Relaxed structures: GeSe

Hydrostatic pressure was applied to GeSe. The atoms and the lattice relaxed at each pressure.

GeSe (Fm-3m), at 1 GPa, relaxed in PBE (Quantum ESPRESSO):
{"group": "Fm-3m", "cell": {"a": 5.628}, "sites": [["Ge", "4a", 0, 0, 0], ["Se", "4b", 0, 0, 0.5]]}

GeSe (Fm-3m), at 1 GPa, relaxed in r2SCAN+rVV10 (VASP):
{"group": "Fm-3m", "cell": {"a": 5.571}, "sites": [["Ge", "4a", 0, 0, 0], ["Se", "4b", 0, 0, 0.5]]}

GeSe (Fm-3m), at 2 GPa, relaxed in PBE (Quantum ESPRESSO):
{"group": "Fm-3m", "cell": {"a": 5.599}, "sites": [["Ge", "4a", 0, 0, 0], ["Se", "4b", 0, 0, 0.5]]}

GeSe (Fm-3m), at 2 GPa, relaxed in r2SCAN+rVV10 (VASP):
{"group": "Fm-3m", "cell": {"a": 5.545}, "sites": [["Ge", "4a", 0, 0, 0], ["Se", "4b", 0, 0, 0.5]]}

GeSe (Fm-3m), at 3 GPa, relaxed in r2SCAN (VASP):
{"group": "Fm-3m", "cell": {"a": 5.535}, "sites": [["Ge", "4a", 0, 0, 0], ["Se", "4b", 0, 0, 0.5]]}

GeSe (Fm-3m), at 3 GPa, relaxed in PBE (Quantum ESPRESSO):
{"group": "Fm-3m", "cell": {"a": 5.573}, "sites": [["Ge", "4a", 0, 0, 0], ["Se", "4b", 0, 0, 0.5]]}

GeSe (Fm-3m), at 3 GPa, relaxed in r2SCAN+rVV10 (VASP):
{"group": "Fm-3m", "cell": {"a": 5.522}, "sites": [["Ge", "4a", 0, 0, 0], ["Se", "4b", 0, 0, 0.5]]}
